Relaxed structures: BN

In BN, every N atom was replaced by P or As. Each began in the structure of BN, and the atoms and the lattice relaxed within its symmetry.

BN (P63mc), relaxed in WC (SIESTA):
{"group": "P6_3mc", "cell": {"a": 2.553, "c": 4.218}, "sites": [["B", "2b", "1/3", "2/3", 0.4997], ["N", "2b", "1/3", "2/3", 0.1253]]}

BP (P63mc), relaxed in WC (SIESTA):
{"group": "P6_3mc", "cell": {"a": 3.199, "c": 5.301}, "sites": [["B", "2b", "1/3", "2/3", 0.4996], ["P", "2b", "1/3", "2/3", 0.1254]]}

BAs (P63mc), relaxed in WC (SIESTA):
{"group": "P6_3mc", "cell": {"a": 3.379, "c": 5.598}, "sites": [["As", "2b", "1/3", "2/3", 0.1255], ["B", "2b", "1/3", "2/3", 0.4995]]}
